Relaxed structures from a DFT study of interstitial Ti in BN (F-43m)

They can include metastable forms and reference structures, such as a clean host or a free molecule. Learned potentials proposed many of the starting structures, and made any amorphous part.

A periodic cell (B64N64Ti, charge +4), relaxed in r2SCAN with forces of up to 0.14 eV/Å left:
129
Lattice="-7.2194 0 7.2194 0 7.2194 7.2194 -7.2194 7.2194 0" pbc="T T T"
B -1.8 1.81 0.01
B -0.074 0.085 0.076
B -3.526 3.537 0.076
B -5.415 5.425 0.293
B -1.801 0.019 1.802
B -3.592 1.811 1.802
B -0.009 1.811 1.802
B -5.397 3.594 1.838
B -1.802 3.603 1.801
B -7.238 5.434 1.839
B -3.584 5.408 1.838
B -5.423 7.249 1.839
N -2.702 2.712 2.701
N -4.505 4.516 2.708
N -6.316 6.327 2.708
N -8.119 8.129 2.702
B -3.526 0.087 3.528
B -0.077 3.538 3.526
B -5.398 1.848 3.584
B -1.8 1.812 3.594
B -7.209 3.622 3.611
B -3.605 3.616 3.606
B -8.982 5.433 3.583
B -5.41 5.421 3.616
B -1.839 5.409 3.582
B -7.215 7.226 3.607
B -3.612 7.22 3.611
B -5.423 8.994 3.584
N -4.505 2.72 4.503
N -6.312 4.519 4.507
N -2.709 4.516 4.503
N -8.112 6.326 4.504
N -4.509 6.323 4.507
N -9.907 8.143 4.503
N -6.315 8.123 4.504
N -8.131 9.92 4.503
B -5.411 0.303 5.412
B -7.238 1.848 5.424
B -3.583 1.849 5.4
B -8.981 3.592 5.425
B -5.41 3.627 5.411
B -1.837 3.595 5.399
B -10.523 5.416 5.414
B -7.204 5.421 5.411
B -3.616 5.421 5.411
B -0.294 5.423 5.406
B -8.983 7.249 5.399
B -5.411 7.215 5.411
B -1.839 7.249 5.424
B -7.236 8.995 5.399
B -3.579 8.99 5.425
B -5.389 10.53 5.429
N -6.316 2.72 6.314
N -8.111 4.515 6.315
N -4.509 4.519 6.31
N -9.879 6.335 6.325
N -6.312 6.322 6.31
N -2.71 6.327 6.314
N -8.116 8.128 6.31
N -4.504 8.121 6.315
N -11.714 8.172 6.325
N -9.923 9.935 6.31
N -6.324 9.89 6.325
N -8.16 11.726 6.323
B -5.423 1.849 7.238
B -7.216 3.615 7.216
B -3.611 3.622 7.21
B -8.982 5.408 7.238
B -5.41 5.421 7.205
B -1.838 5.434 7.238
B -10.813 7.239 7.228
B -7.209 7.22 7.209
B -3.605 7.225 7.217
B -9.02 9.031 7.213
B -5.396 8.991 7.241
B -7.227 10.824 7.228
N -8.118 2.712 8.118
N -9.908 4.513 8.131
N -6.316 4.515 8.109
N -8.117 6.323 8.114
N -4.505 6.326 8.11
N -13.537 8.144 8.132
N -9.924 8.127 8.114
N -6.311 8.127 8.115
N -2.702 8.128 8.118
N -11.728 9.935 8.115
N -8.116 9.935 8.114
N -4.502 9.917 8.132
N -9.924 11.739 8.115
N -8.133 13.547 8.131
N -11.714 6.337 8.158
N -6.327 11.725 8.159
B -5.424 3.593 8.983
B -7.24 5.409 8.981
B -3.584 5.433 8.984
B -9.021 7.224 9.019
B -5.398 7.248 8.983
B -10.827 9.031 9.02
B -7.213 9.031 9.02
B -9.02 10.838 9.02
N -8.135 4.514 9.904
N -9.924 6.323 9.921
N -6.328 6.339 9.875
N -11.728 8.128 9.922
N -8.117 8.128 9.921
N -4.504 8.142 9.907
N -13.536 9.919 9.907
N -9.924 9.935 9.922
N -6.312 9.934 9.922
N -11.715 11.725 9.879
N -8.116 11.739 9.922
N -9.909 13.546 9.908
B -5.421 5.416 10.521
B -7.23 7.24 10.811
B -9.02 9.031 10.827
B -10.811 10.822 10.812
N -13.643 11.647 11.617
N -11.625 13.65 11.63
N -8.162 6.34 11.711
N -9.924 8.127 11.726
N -6.327 8.17 11.712
N -11.712 9.89 11.713
N -8.116 9.934 11.726
N -9.879 11.723 11.712
Ti -12.629 12.635 12.624
N -8.133 8.143 13.536
N -9.906 9.916 13.537
N -11.622 11.629 13.635
N -13.633 13.646 13.637

A periodic cell (B64N64Ti, net moment 2 μB), relaxed in r2SCAN with forces of up to 0.27 eV/Å left:
129
Lattice="-7.2194 0 7.2194 0 7.2194 7.2194 -7.2194 7.2194 0" pbc="T T T"
B -3.56 3.608 0.076
B -0.026 1.778 1.779
B -5.41 3.619 1.799
B -1.793 3.601 1.823
B -5.418 7.206 1.797
N -2.71 2.701 2.706
N -4.508 4.517 2.706
N -6.323 6.308 2.699
N -8.137 8.104 2.698
B -5.481 8.936 3.544
B -5.424 1.823 3.6
B -1.825 1.788 3.604
B -7.226 3.619 3.614
B -3.612 3.608 3.607
B -0.057 3.584 3.562
B -5.418 5.413 3.606
B -1.807 5.417 3.61
B -7.227 7.206 3.607
B -3.616 7.216 3.606
B -8.998 5.444 3.673
N -4.514 2.71 4.508
N -6.317 4.517 4.515
N -2.71 4.513 4.508
N -4.515 6.318 4.508
N -8.09 6.354 4.527
N -9.933 8.119 4.512
N -6.346 8.089 4.495
N -8.149 9.906 4.497
B -5.689 10.558 5.219
B -3.613 1.8 5.411
B -5.417 3.608 5.413
B -1.814 3.604 5.408
B -7.202 5.425 5.433
B -3.613 5.415 5.411
B -0.02 5.408 5.418
B -5.42 7.217 5.408
B -1.808 7.22 5.414
B -8.99 7.263 5.429
B -7.253 8.997 5.408
B -3.614 9.006 5.411
B -8.951 3.609 5.463
B -10.405 5.369 5.842
N -6.317 2.702 6.314
N -4.515 4.514 6.313
N -6.307 6.33 6.324
N -2.713 6.317 6.311
N -11.729 8.118 6.309
N -8.113 8.143 6.323
N -4.517 8.126 6.311
N -9.93 9.929 6.312
N -6.358 9.889 6.321
N -8.13 11.729 6.313
N -8.057 4.513 6.377
N -9.802 6.459 6.442
B -5.421 1.788 7.2
B -7.203 3.603 7.233
B -3.616 3.605 7.21
B -12.569 5.442 7.248
B -5.415 5.418 7.218
B -1.807 5.413 7.216
B -7.206 7.24 7.224
B -3.612 7.222 7.217
B -9.021 9.045 7.223
B -5.407 9.038 7.216
B -1.808 9.011 7.216
B -7.217 10.841 7.218
B -7.217 14.421 7.206
B -8.943 5.43 7.302
B -10.815 7.263 7.254
N -8.127 2.694 8.115
N -6.327 4.512 8.111
N -8.093 6.343 8.149
N -4.516 6.325 8.116
N -13.545 8.103 8.104
N -9.919 8.144 8.131
N -6.314 8.149 8.11
N -2.713 8.114 8.118
N -11.745 9.908 8.094
N -8.121 9.949 8.122
N -4.506 9.931 8.124
N -9.929 11.731 8.111
N -6.301 11.737 8.109
N -8.126 13.526 8.115
N -9.864 4.512 8.187
N -11.716 6.355 8.154
B -5.461 3.585 8.969
B -10.811 5.424 9.043
B -7.235 5.42 9.011
B -3.606 5.409 9.005
B -9.02 7.24 9.038
B -5.418 7.26 8.995
B -10.836 8.996 8.991
B -7.22 9.05 9.024
B -3.615 9.032 9.016
B -9.026 10.843 9.026
B -7.222 12.628 9.022
B -9.036 14.422 9.026
N -11.782 11.7 9.803
N -8.133 4.512 9.914
N -9.919 6.33 9.935
N -6.382 6.368 9.86
N -11.747 8.088 9.897
N -8.132 8.149 9.928
N -4.519 8.159 9.893
N -13.577 9.895 9.884
N -9.922 9.89 9.884
N -6.321 9.946 9.922
N -8.133 11.737 9.941
N -9.943 13.523 9.941
B -11.018 10.559 10.562
B -5.527 5.586 10.713
B -3.639 7.247 10.81
B -7.249 7.259 10.826
B -9.028 9.037 10.838
N -11.826 9.769 11.632
N -11.871 13.709 11.588
N -8.127 6.325 11.726
N -9.931 8.126 11.726
N -6.35 8.158 11.723
N -8.119 9.931 11.736
N -13.664 11.696 11.675
Ti -11.606 11.772 11.872
N -9.68 11.871 11.962
B -5.433 7.246 12.603
B -7.228 9.031 12.629
N -8.124 8.114 13.529
N -9.924 9.923 13.538
N -13.518 13.52 13.517
N -11.493 11.872 13.79

A periodic cell (B64N64Ti, charge -2), relaxed in r2SCAN with forces of up to 0.21 eV/Å left:
129
Lattice="-7.2194 0 7.2194 0 7.2194 7.2194 -7.2194 7.2194 0" pbc="T T T"
B -3.566 3.612 0.065
B -3.611 1.825 1.787
B -0.01 1.788 1.784
B -5.411 3.613 1.798
B -1.786 3.611 1.824
B -5.411 7.207 1.799
N -2.704 2.706 2.703
N -4.508 4.515 2.708
N -6.324 6.305 2.701
N -8.128 8.107 2.693
B -3.599 0.067 3.577
B -1.82 1.79 3.61
B -7.233 3.617 3.616
B -3.606 3.607 3.606
B -0.057 3.574 3.594
B -5.418 5.414 3.607
B -7.231 7.207 3.612
B -3.616 7.22 3.606
B -5.465 8.96 3.57
B -9.023 5.435 3.688
N -4.513 2.712 4.507
N -6.318 4.518 4.515
N -2.707 4.51 4.51
N -8.097 6.35 4.527
N -4.515 6.316 4.511
N -9.916 8.138 4.509
N -6.352 8.084 4.502
N -8.177 9.878 4.502
B -5.736 10.555 5.294
B -5.417 3.609 5.413
B -7.212 5.423 5.436
B -3.608 5.414 5.413
B -5.425 7.221 5.412
B -9.009 7.253 5.437
B -10.828 9.019 5.41
B -7.261 8.99 5.422
B -3.627 9.021 5.407
B -9.034 10.812 5.417
B -7.222 12.567 5.405
B -8.982 3.631 5.454
B -10.47 5.335 5.809
N -6.314 2.702 6.309
N -4.515 4.515 6.312
N -6.311 6.328 6.323
N -2.705 6.316 6.306
N -11.726 8.121 6.304
N -8.128 8.129 6.333
N -4.517 8.125 6.313
N -9.937 9.926 6.319
N -8.147 11.72 6.337
N -8.059 4.514 6.372
N -9.824 6.447 6.431
N -6.38 9.844 6.378
B -5.413 1.79 7.2
B -7.205 3.611 7.229
B -3.616 3.607 7.217
B -12.556 5.419 7.237
B -5.416 5.424 7.218
B -7.217 7.234 7.231
B -3.609 7.229 7.206
B -10.813 7.255 7.245
B -9.03 9.035 7.232
B -5.417 9.027 7.231
B -7.229 10.825 7.235
B -9.024 12.622 7.217
B -8.972 5.434 7.278
N -8.12 2.694 8.113
N -6.331 4.515 8.104
N -4.51 6.341 8.092
N -13.536 8.101 8.1
N -9.926 8.14 8.135
N -6.322 8.145 8.115
N -2.702 8.118 8.11
N -11.745 9.914 8.095
N -8.133 9.936 8.137
N -4.507 9.927 8.126
N -9.924 11.735 8.107
N -6.305 11.728 8.116
N -8.115 13.525 8.107
N -9.864 4.51 8.193
N -8.099 6.338 8.151
N -11.717 6.35 8.154
B -5.451 3.613 8.985
B -10.808 5.421 9.04
B -7.228 5.422 9.025
B -3.602 5.424 8.991
B -9.022 7.235 9.04
B -5.421 7.267 8.992
B -10.838 9.01 9.009
B -7.226 9.041 9.032
B -9.035 10.84 9.038
B -7.223 12.624 9.022
B -9.023 14.422 9.021
N -6.38 6.386 9.847
N -11.765 11.75 9.762
N -8.126 4.508 9.921
N -9.919 6.325 9.939
N -11.748 8.09 9.905
N -8.135 8.143 9.931
N -4.505 8.187 9.873
N -13.57 9.901 9.889
N -9.928 9.896 9.89
N -6.323 9.945 9.924
N -8.137 11.736 9.944
N -9.921 13.537 9.924
B -5.302 5.733 10.572
B -11.036 10.615 10.576
B -9.013 5.411 10.829
B -7.235 7.237 10.824
B -9.033 9.041 10.839
B -5.418 9.041 10.812
N -11.795 13.784 11.539
N -8.116 6.307 11.724
N -9.931 8.122 11.727
N -6.344 8.157 11.718
N -11.833 9.775 11.665
N -8.12 9.931 11.736
N -13.756 11.536 11.792
Ti -11.731 11.812 11.831
N -9.715 11.868 11.966
B -9.015 7.214 12.625
B -5.402 7.237 12.571
B -7.227 9.029 12.621
N -8.113 8.108 13.525
N -9.923 9.918 13.538
N -13.497 13.502 13.497
N -11.497 11.845 13.797
B -9.024 9.016 14.426
B -14.416 14.409 14.41

A periodic cell (B64N64Ti, charge -1, net moment 1 μB), relaxed in r2SCAN with forces of up to 0.26 eV/Å left:
129
Lattice="-7.2194 0 7.2194 0 7.2194 7.2194 -7.2194 7.2194 0" pbc="T T T"
B -3.553 3.613 0.076
B -0.022 1.779 1.783
B -5.409 3.617 1.797
B -1.791 3.603 1.826
B -5.414 7.206 1.796
N -2.711 2.699 2.707
N -4.508 4.516 2.707
N -6.323 6.306 2.699
N -8.139 8.101 2.698
B -1.827 1.786 3.607
B -7.228 3.617 3.616
B -3.611 3.607 3.606
B -0.051 3.591 3.565
B -5.419 5.414 3.606
B -7.228 7.207 3.61
B -3.618 7.222 3.603
B -5.47 8.95 3.555
B -9.005 5.431 3.695
N -4.516 2.71 4.507
N -6.316 4.517 4.515
N -2.711 4.514 4.507
N -4.515 6.318 4.508
N -8.089 6.355 4.528
N -9.937 8.119 4.51
N -6.346 8.089 4.495
N -8.154 9.906 4.495
B -5.691 10.596 5.242
B -3.615 1.797 5.409
B -5.419 3.607 5.413
B -1.814 3.603 5.407
B -7.203 5.424 5.437
B -3.614 5.416 5.412
B -0.019 5.402 5.408
B -5.422 7.222 5.408
B -8.997 7.263 5.433
B -7.249 9.002 5.409
B -3.622 9.022 5.404
B -8.95 3.614 5.47
B -10.383 5.332 5.86
N -6.316 2.698 6.312
N -4.516 4.514 6.312
N -6.306 6.33 6.323
N -2.713 6.319 6.31
N -11.732 8.118 6.305
N -8.116 8.146 6.322
N -4.517 8.129 6.309
N -9.932 9.929 6.31
N -6.37 9.884 6.327
N -8.133 11.73 6.312
N -8.043 4.509 6.385
N -9.804 6.47 6.441
B -5.418 1.786 7.198
B -7.2 3.603 7.234
B -3.618 3.604 7.211
B -12.551 5.427 7.238
B -5.418 5.418 7.219
B -1.809 5.409 7.216
B -7.21 7.241 7.222
B -3.613 7.226 7.215
B -10.812 7.262 7.248
B -9.023 9.044 7.222
B -5.41 9.042 7.213
B -1.809 9.011 7.215
B -7.217 10.839 7.217
B -7.21 14.414 7.203
B -8.953 5.431 7.292
N -8.124 2.689 8.118
N -6.33 4.51 8.106
N -8.094 6.345 8.148
N -4.517 6.329 8.11
N -13.544 8.101 8.103
N -9.92 8.146 8.129
N -6.318 8.149 8.11
N -2.71 8.111 8.12
N -11.747 9.908 8.088
N -8.121 9.946 8.122
N -4.505 9.929 8.125
N -9.931 11.73 8.11
N -6.299 11.733 8.108
N -8.127 13.523 8.115
N -9.857 4.509 8.2
N -11.715 6.354 8.153
B -5.46 3.592 8.974
B -10.808 5.423 9.042
B -7.238 5.42 9.007
B -3.617 5.403 9.006
B -9.022 7.241 9.035
B -5.42 7.259 8.994
B -10.835 9.002 8.996
B -7.221 9.05 9.024
B -3.617 9.03 9.014
B -9.028 10.839 9.028
B -7.222 12.625 9.022
B -9.04 14.414 9.033
N -11.796 11.702 9.788
N -8.136 4.509 9.912
N -9.919 6.33 9.936
N -6.389 6.37 9.854
N -11.748 8.09 9.896
N -8.133 8.149 9.925
N -4.52 8.16 9.889
N -13.577 9.896 9.883
N -9.918 9.886 9.873
N -6.321 9.946 9.922
N -8.134 11.734 9.943
N -9.949 13.514 9.945
B -10.999 10.599 10.563
B -5.533 5.566 10.701
B -9.025 5.418 10.827
B -3.648 7.24 10.813
B -7.25 7.258 10.825
B -9.031 9.042 10.835
B -5.426 9.039 10.818
N -11.83 9.776 11.632
N -11.876 13.712 11.58
N -8.132 6.328 11.725
N -9.934 8.129 11.725
N -6.353 8.16 11.723
N -8.117 9.93 11.737
N -13.676 11.697 11.665
Ti -11.611 11.789 11.858
N -9.661 11.876 12.002
B -9.029 7.225 12.63
B -5.428 7.237 12.593
B -7.23 9.03 12.626
N -8.121 8.11 13.531
N -9.919 9.919 13.543
N -13.514 13.512 13.51
N -11.459 11.872 13.802

A periodic cell (B64N64Ti, charge +4), relaxed in r2SCAN with forces of up to 0.27 eV/Å left:
129
Lattice="-7.2194 0 7.2194 0 7.2194 7.2194 -7.2194 7.2194 0" pbc="T T T"
B -3.555 1.914 1.716
B -1.782 0.044 1.781
B -1.831 3.596 1.773
B -5.419 3.652 1.78
B -7.219 5.433 1.8
N -2.711 2.712 2.69
N -4.515 4.522 2.691
N -6.323 6.326 2.7
N -8.128 8.129 2.699
B -1.787 1.832 3.591
B -5.44 1.891 3.561
B -0.1 3.53 3.58
B -7.22 3.622 3.605
B -3.621 3.624 3.594
B -8.965 5.356 3.646
B -5.418 5.422 3.597
B -1.846 5.405 3.606
B -7.211 7.224 3.599
B -5.418 9.015 3.597
B -10.346 7.061 4.005
N -4.515 2.707 4.487
N -6.316 4.515 4.501
N -2.728 4.512 4.507
N -8.111 6.314 4.521
N -4.521 6.325 4.502
N -6.324 8.131 4.501
N -8.144 9.922 4.512
N -9.846 8.206 4.561
B -3.62 1.843 5.439
B -8.998 3.588 5.412
B -5.425 3.613 5.399
B -1.829 3.627 5.419
B -7.206 5.399 5.412
B -3.627 5.423 5.399
B -0.041 5.424 5.44
B -5.419 7.226 5.389
B -7.221 9.029 5.406
B -5.405 10.811 5.426
B -10.752 5.361 5.506
B -12.6 7.248 5.485
B -8.944 7.204 5.5
N -6.313 2.691 6.289
N -8.113 4.502 6.304
N -4.527 4.525 6.313
N -6.321 6.326 6.306
N -2.72 6.329 6.306
N -11.715 8.149 6.339
N -8.116 8.139 6.326
N -4.508 8.146 6.289
N -9.942 9.95 6.324
N -6.332 9.954 6.297
N -8.148 11.747 6.326
N -9.878 6.308 6.362
B -3.551 7.274 7.149
B -5.399 9.124 7.124
B -7.218 0.011 7.208
B -5.423 1.806 7.218
B -10.813 3.635 7.189
B -7.231 3.586 7.182
B -3.632 3.619 7.21
B -12.633 5.425 7.218
B -9.008 5.401 7.229
B -5.457 5.406 7.182
B -1.811 5.443 7.214
B -10.815 7.228 7.248
B -7.242 7.215 7.186
B -9.041 9.044 7.231
B -7.237 10.857 7.223
N -6.395 8.188 8.029
N -8.125 2.701 8.096
N -9.926 4.513 8.103
N -6.34 4.496 8.091
N -11.732 6.324 8.11
N -8.126 6.318 8.11
N -4.536 6.375 8.106
N -13.54 8.12 8.108
N -9.927 8.136 8.128
N -2.692 8.147 8.091
N -11.74 9.931 8.114
N -8.144 9.953 8.121
N -4.504 9.988 8.056
N -9.95 11.757 8.124
N -6.327 11.753 8.108
N -8.133 13.552 8.118
B -5.244 7.636 8.526
B -5.467 3.55 8.948
B -7.232 1.791 8.992
B -7.332 5.338 8.951
B -10.834 5.421 9.012
B -12.635 7.222 9.019
B -9.04 7.217 9.02
B -10.835 9.027 9.03
B -7.257 9.066 9.02
B -9.034 10.838 9.031
B -10.802 12.611 8.984
N -4.587 8.337 9.696
N -8.187 4.463 9.902
N -9.934 6.315 9.917
N -11.737 8.128 9.918
N -8.12 8.113 9.91
N -13.562 9.916 9.905
N -9.935 9.943 9.927
N -6.343 9.963 9.896
N -11.791 11.727 9.936
N -8.126 11.738 9.919
N -6.54 6.087 9.99
N -9.924 13.562 9.97
Ti -4.87 6.657 10.264
B -5.838 4.916 10.641
B -10.836 7.221 10.818
B -7.306 7.187 10.839
B -9.027 9.022 10.825
B -10.819 10.806 10.86
N -8.155 6.305 11.742
N -9.929 8.127 11.716
N -6.255 8.06 11.652
N -11.739 9.931 11.721
N -8.105 9.912 11.712
N -9.908 11.717 11.737
N -13.599 11.655 11.8
N -11.504 13.618 11.935
B -9.036 7.227 12.621
B -10.813 9.036 12.608
B -7.216 9.022 12.618
N -8.109 8.119 13.502
N -9.914 9.929 13.512
N -11.727 11.738 13.524
N -13.526 13.54 13.517
B -9 9.036 14.401

A periodic cell (B140N140Ti, charge +4), relaxed in r2SCAN with forces of up to 0.19 eV/Å left:
281
Lattice="0 -10.829 -7.2194 10.829 7.2194 0 7.2194 0 10.829" pbc="T T T"
B 10.799 -3.603 -7.19
N 0.901 -9.922 -6.32
N 2.704 -8.121 -6.32
N 9.914 -4.502 -6.308
B 3.607 -9.022 -5.409
B 1.796 -7.219 -5.408
B 5.414 -7.214 -5.405
B 7.219 -5.412 -5.408
B 9.02 -3.604 -5.403
B 10.826 -1.798 -5.406
N 2.706 -9.922 -4.516
N 0.9 -8.12 -4.511
N 4.508 -8.117 -4.514
N 2.702 -6.318 -4.511
N 6.316 -6.313 -4.507
N 4.509 -4.515 -4.503
N 8.114 -4.504 -4.506
N 6.302 -2.695 -4.498
N 9.926 -2.704 -4.509
B 1.804 -9.021 -3.608
B 3.604 -7.22 -3.607
B 7.212 -7.211 -3.612
B 1.797 -5.425 -3.609
B 5.414 -5.422 -3.6
B 9.024 -5.4 -3.613
B 3.609 -3.643 -3.594
B 7.226 -3.616 -3.591
B 10.833 -3.602 -3.609
B 9.034 -1.807 -3.601
B 10.827 -0.001 -3.606
B 5.454 -1.848 -3.535
N 2.705 -8.119 -2.707
N 6.305 -8.115 -2.713
N 4.509 -6.318 -2.704
N 8.116 -6.306 -2.711
N 2.702 -4.518 -2.702
N 6.316 -4.514 -2.7
N 9.929 -4.51 -2.71
N 4.506 -2.714 -2.696
N 8.124 -2.71 -2.7
N 11.732 -2.704 -2.708
N 6.321 -0.902 -2.697
N 9.927 -0.903 -2.704
N 8.124 0.901 -2.702
N 11.727 0.902 -2.707
B 3.604 -9.021 -1.808
B 5.402 -7.216 -1.804
B 9.014 -7.172 -1.821
B 3.608 -5.423 -1.8
B 7.217 -5.411 -1.8
B 10.837 -5.396 -1.813
B 1.79 -3.639 -1.793
B 5.424 -3.631 -1.786
B 9.032 -3.613 -1.802
B 12.636 -3.602 -1.81
B 7.241 -1.82 -1.786
B 10.832 -1.805 -1.805
B 9.032 -0.004 -1.8
B 12.631 -0.001 -1.806
B 7.25 1.817 -1.79
B 10.822 1.798 -1.806
B 3.608 -1.892 -1.733
B 5.502 0 -1.732
N 4.509 -8.12 -0.902
N 8.099 -8.1 -0.917
N 2.706 -6.317 -0.902
N 6.311 -6.314 -0.9
N 9.928 -6.311 -0.907
N 4.512 -4.519 -0.896
N 8.123 -4.516 -0.901
N 11.734 -4.508 -0.906
N 2.701 -2.753 -0.858
N 6.32 -2.715 -0.9
N 9.929 -2.711 -0.903
N 13.535 -2.703 -0.904
N 0.854 -0.92 -0.858
N 4.514 -0.905 -0.9
N 8.13 -0.908 -0.896
N 11.731 -0.902 -0.902
N 6.365 0.907 -0.856
N 9.926 0.901 -0.9
N 8.128 2.716 -0.894
N 11.723 2.7 -0.899
N 9.915 4.512 -0.899
B 5.397 -9.02 0.001
B 3.607 -7.218 -0.004
B 7.189 -7.192 0.007
B 5.411 -5.416 0.003
B 9.023 -5.407 -0.001
B 12.639 -5.4 -0.007
B 3.612 -3.636 0.022
B 7.222 -3.62 0.001
B 10.83 -3.61 -0.006
B 14.432 -3.603 -0.003
B 1.802 -1.825 0.031
B 5.427 -1.821 0.011
B 9.028 -1.816 -0.005
B 12.633 -1.804 -0.006
B 3.625 -0.015 0.021
B 7.246 -0.005 0.022
B 10.829 -0.003 -0.01
B 5.44 1.811 0.034
B 9.03 1.807 0
B 12.634 1.801 -0.005
B 7.224 3.62 0.006
B 10.826 3.611 -0.002
B 9.017 5.422 0.005
N 6.316 -8.122 0.904
N 4.511 -6.319 0.904
N 8.123 -6.322 0.903
N 11.733 -6.313 0.901
N 2.708 -4.523 0.91
N 6.318 -4.518 0.902
N 9.926 -4.515 0.901
N 13.534 -4.506 0.903
N 4.516 -2.713 0.903
N 8.121 -2.716 0.899
N 11.729 -2.709 0.901
N 15.335 -2.701 0.905
N 2.707 -0.902 0.901
N 6.321 -0.908 0.903
N 9.926 -0.907 0.899
N 13.535 -0.899 0.902
N 4.512 0.904 0.899
N 8.133 0.902 0.912
N 11.731 0.903 0.898
N 6.324 2.716 0.913
N 9.929 2.713 0.901
N 8.12 4.521 0.905
N 11.728 4.51 0.909
B 7.19 -8.999 1.834
B 5.407 -7.214 1.808
B 8.999 -7.195 1.834
B 3.619 -5.411 1.796
B 7.211 -5.414 1.808
B 10.826 -5.41 1.802
B 5.417 -3.614 1.801
B 9.014 -3.625 1.791
B 12.63 -3.609 1.801
B 16.23 -3.601 1.807
B 3.616 -1.804 1.803
B 7.209 -1.822 1.79
B 10.822 -1.82 1.777
B 14.433 -1.8 1.804
B 1.806 0.006 1.809
B 5.409 -0.004 1.798
B 9.017 -0.008 1.78
B 12.644 0.006 1.778
B 7.218 1.808 1.802
B 10.836 1.82 1.775
B 9.025 3.624 1.795
B 12.645 3.619 1.795
B 10.827 5.429 1.801
N 6.314 -9.92 2.708
N 8.118 -8.121 2.708
N 6.313 -6.317 2.707
N 9.924 -6.32 2.706
N 4.513 -4.512 2.702
N 8.118 -4.517 2.704
N 11.727 -4.514 2.707
N 15.339 -4.501 2.711
N 6.315 -2.712 2.702
N 9.921 -2.712 2.705
N 13.528 -2.702 2.714
N 4.511 -0.901 2.7
N 8.119 -0.909 2.7
N 11.732 -0.907 2.688
N 15.337 -0.898 2.709
N 6.303 0.902 2.69
N 9.923 0.911 2.687
N 13.536 0.904 2.708
N 8.119 2.717 2.699
N 11.735 2.712 2.702
N 9.926 4.532 2.693
N 13.54 4.517 2.699
N 11.732 6.325 2.701
B 10.828 0.003 3.448
B 8.962 -1.869 3.541
B 12.695 1.866 3.543
B 9.007 -9.007 3.628
B 7.205 -7.21 3.622
B 10.828 -7.192 3.641
B 5.416 -5.41 3.605
B 9.011 -5.42 3.611
B 12.634 -5.408 3.618
B 7.204 -3.623 3.596
B 10.816 -3.638 3.597
B 14.437 -3.605 3.616
B 5.405 -1.808 3.598
B 12.637 -1.811 3.603
B 16.235 -1.796 3.618
B 3.608 0.006 3.603
B 7.173 -0.005 3.57
B 14.46 0.01 3.601
B 5.4 1.807 3.6
B 9.003 1.829 3.573
B 14.451 3.625 3.593
B 10.835 3.66 3.572
B 12.642 5.432 3.599
N 8.115 -6.319 4.512
N 11.73 -6.304 4.525
N 6.315 -4.512 4.506
N 9.918 -4.52 4.51
N 13.534 -4.506 4.521
N 4.509 -2.705 4.503
N 8.119 -2.709 4.503
N 11.726 -2.726 4.51
N 15.336 -2.702 4.52
N 6.306 -0.904 4.5
N 9.939 -0.881 4.517
N 13.551 -0.902 4.512
N 17.141 -0.9 4.515
N 4.509 0.906 4.507
N 8.061 0.914 4.456
N 11.709 0.889 4.519
N 15.344 0.907 4.51
N 13.537 2.711 4.502
N 9.917 2.771 4.458
N 11.737 4.526 4.5
N 13.538 6.325 4.504
B 8.842 0.009 5.328
B 10.821 1.987 5.329
B 7.209 -5.42 5.413
B 10.823 -5.42 5.424
B 5.412 -3.606 5.402
B 9.001 -3.644 5.403
B 12.639 -3.63 5.429
B 10.817 -1.957 5.412
B 7.186 -1.821 5.393
B 14.458 -1.81 5.43
B 5.396 0 5.404
B 10.837 -0.009 5.399
B 12.784 0.009 5.414
B 16.249 0.004 5.419
B 7.17 1.816 5.396
B 14.47 1.826 5.402
B 12.653 3.646 5.393
B 14.439 5.427 5.403
N 9.85 0.979 6.035
N 8.11 -4.52 6.313
N 6.31 -2.706 6.308
N 9.91 -2.735 6.321
N 8.105 -0.9 6.307
N 11.687 -0.86 6.274
N 15.344 -0.902 6.324
N 6.307 0.907 6.312
N 13.562 0.916 6.321
N 17.141 0.902 6.318
N 11.733 2.723 6.306
N 15.346 2.717 6.31
N 13.542 4.523 6.308
N 15.337 6.324 6.312
B 7.189 -3.636 7.214
B 8.958 -1.888 7.223
B 7.181 -0.006 7.206
B 14.47 -0.005 7.236
B 16.243 1.804 7.219
B 12.719 1.871 7.225
B 10.842 3.646 7.207
B 14.465 3.642 7.214
B 16.236 5.423 7.211
B 8.892 1.938 7.262
Ti 10.498 0.331 7.631
N 8.074 -2.747 8.121
N 6.314 -0.894 8.12
N 8.143 0.884 8.099
N 9.949 2.685 8.1
N 17.132 2.7 8.121
N 13.58 2.754 8.122
N 15.351 4.53 8.12
N 9.773 -1.139 8.277
N 11.969 1.056 8.279
B 7.183 -1.823 9.028
B 12.66 3.648 9.03
B 16.24 3.612 9.024
B 14.443 5.43 9.024
B 8.926 -0.058 9.129
B 10.891 1.903 9.131
N 9.946 0.884 9.909
N 13.544 4.529 9.932
N 11.755 2.756 9.972
